Relaxed structures: MgZn5O6

The amount of Fe in MgZn5O6 was varied, by putting it in place of one Zn atom (site 3 of 5) in cells of 36, 24 and 12 atoms. In each cell the atoms and the lattice relaxed.

Fe substituting for Zn (site 3 of 5) in MgZn5O6 (Cm), 6.67% Fe, spin-polarized, relaxed in r2SCAN:
36
Lattice="1.9239 0 -7.3798 -5.9085 -4.8895 -0.0148 -5.9085 4.8895 -0.0148" pbc="T T T"
Zn -6.711 -0.003 -6.978
Zn -0.803 1.633 -6.963
Zn -0.798 -1.63 -6.95
Mg -3.518 -3.258 -6.566
Mg -3.518 -0.002 -6.566
Mg -3.512 3.26 -6.591
O -8.471 -0.002 -6.068
O -2.563 1.632 -6.054
O -2.559 -1.63 -6.047
O -5.263 -3.256 -5.641
O -5.263 -0.003 -5.641
O -5.246 3.26 -5.637
Zn -5.4 -1.63 -4.529
Zn 0.515 0.005 -4.525
Zn -5.394 1.625 -4.54
Zn -2.211 -1.63 -4.108
Zn -8.114 0.007 -4.136
Zn -2.206 1.623 -4.121
O -7.152 -1.63 -3.597
O -1.226 0.001 -3.589
O -7.135 1.629 -3.604
O -3.961 -1.63 -3.174
O -9.868 0.026 -3.174
O -3.959 1.603 -3.159
Fe -4.055 3.26 -2.119
Zn -4.074 -3.237 -2.048
Zn -4.074 -0.023 -2.048
Zn -6.785 -1.63 -1.658
Zn -6.807 1.625 -1.662
Zn -0.898 0.005 -1.647
O -5.819 -3.262 -1.116
O -5.819 0.002 -1.116
O -5.814 3.26 -1.149
O -8.542 -1.63 -0.729
O -2.638 -0.002 -0.692
O -8.546 1.632 -0.707

Fe substituting for Zn (site 3 of 5) in MgZn5O6 (Cm), 6.67% Fe, spin-polarized, relaxed in PBE:
36
Lattice="1.9666 0 -7.4937 -6.0008 -4.9426 -0.005 -6.0008 4.9426 -0.005" pbc="T T T"
Zn -0.811 -1.648 -7.055
Zn -6.81 0.007 -7.062
Zn -0.809 1.64 -7.057
Mg -3.564 -3.293 -6.658
Mg -3.564 -0.002 -6.658
Mg -3.559 3.295 -6.671
O -2.592 -1.648 -6.138
O -8.595 -0.002 -6.145
O -2.594 1.649 -6.14
O -5.331 -3.294 -5.723
O -5.331 -0.001 -5.723
O -5.317 3.295 -5.727
Zn -5.476 -1.648 -4.589
Zn 0.524 0 -4.597
Zn -5.477 1.648 -4.602
Zn -2.244 -1.648 -4.172
Zn -8.234 0.002 -4.185
Zn -2.233 1.645 -4.18
O -7.248 -1.648 -3.639
O -1.237 0.001 -3.64
O -7.238 1.646 -3.645
O -4.015 -1.648 -3.216
O -10.018 -0.017 -3.193
O -4.017 1.665 -3.188
Zn -4.136 -3.278 -2.075
Zn -4.136 -0.017 -2.075
Fe -4.124 3.295 -2.104
Zn -6.886 -1.648 -1.674
Zn -0.911 0.011 -1.673
Zn -6.911 1.637 -1.678
O -5.862 3.295 -1.159
O -5.901 -3.297 -1.119
O -5.901 0.002 -1.119
O -8.699 -1.648 -0.745
O -2.67 -0.001 -0.707
O -8.671 1.649 -0.712

Fe substituting for Zn (site 3 of 5) in MgZn5O6 (Cm), 10% Fe, spin-polarized, relaxed in r2SCAN:
24
Lattice="5.9114 1.6145 0.0146 -0.0155 6.5147 -0.0095 -1.9157 -3.2636 7.3962" pbc="T T T"
Zn 3.178 3.241 0.429
Zn 3.172 6.491 0.439
Mg 0.463 1.625 0.816
Mg 0.456 4.879 0.823
O 1.423 -0.001 1.348
O 1.421 3.251 1.34
O 4.63 3.243 1.76
O 4.625 6.492 1.769
Zn 4.49 1.617 2.867
Zn 4.493 4.865 2.88
Zn 1.777 -0.006 3.284
Zn 1.776 3.242 3.274
O 2.754 1.62 3.815
O 2.743 4.88 3.813
O 0.01 0.005 4.226
O 0.029 3.241 4.231
Fe -0.056 -1.619 5.324
Zn -0.096 1.625 5.349
Zn 3.083 1.625 5.757
Zn 3.106 4.874 5.751
O 4.091 0.001 6.287
O 4.074 3.246 6.302
O 1.366 -1.665 6.704
O 1.341 1.605 6.705

Fe substituting for Zn (site 3 of 5) in MgZn5O6 (Cm), 10% Fe, spin-polarized, relaxed in PBE:
24
Lattice="6.0011 1.637 0.0057 -0.0114 6.5897 -0.0062 -1.9589 -3.2985 7.496" pbc="T T T"
Zn 3.22 3.284 0.437
Zn 3.217 6.572 0.443
Mg 0.469 1.645 0.83
Mg 0.462 4.939 0.836
O 1.441 0 1.362
O 1.438 3.29 1.355
O 4.705 3.282 1.774
O 4.699 6.576 1.779
Zn 4.552 1.637 2.903
Zn 4.559 4.929 2.907
Zn 1.795 -0.006 3.325
Zn 1.797 3.286 3.317
O 2.79 1.641 3.862
O 2.79 4.938 3.857
O 0.006 -0.012 4.295
O 0.025 3.298 4.298
Fe -0.08 -1.643 5.406
Zn -0.105 1.644 5.424
Zn 3.122 1.65 5.83
Zn 3.142 4.933 5.822
O 4.161 0.002 6.36
O 4.133 3.289 6.383
O 1.361 -1.673 6.773
O 1.358 1.63 6.792

Fe substituting for Zn (site 3 of 5) in MgZn5O6 (Cm), 20% Fe, spin-polarized, relaxed in r2SCAN:
12
Lattice="0 -3.2817 0 5.9556 1.6409 0.0296 -1.9202 0 7.3119" pbc="T T T"
Zn 3.22 0 0.462
Mg 0.47 -1.641 0.804
O 1.428 0 1.308
O 4.686 0 1.775
Zn 4.541 -1.641 2.869
Zn 1.774 0 3.251
O 2.761 -1.641 3.75
O 0.021 0 4.22
Fe -0.045 -1.641 5.331
Zn 3.142 -1.641 5.681
O 4.108 0 6.206
O 1.417 -1.641 6.655

Fe substituting for Zn (site 3 of 5) in MgZn5O6 (Cm), 20% Fe, spin-polarized, relaxed in PBE:
12
Lattice="0 -3.3064 0 6.0291 1.6532 0.0267 -1.9481 0 7.4466" pbc="T T T"
Zn 3.248 0 0.468
Mg 0.475 -1.653 0.824
O 1.444 0 1.343
O 4.741 0 1.789
Zn 4.585 -1.653 2.912
Zn 1.791 0 3.311
O 2.797 -1.653 3.832
O 0.004 0 4.302
Fe -0.041 -1.653 5.42
Zn 3.185 -1.653 5.787
O 4.192 0 6.325
O 1.416 -1.653 6.758
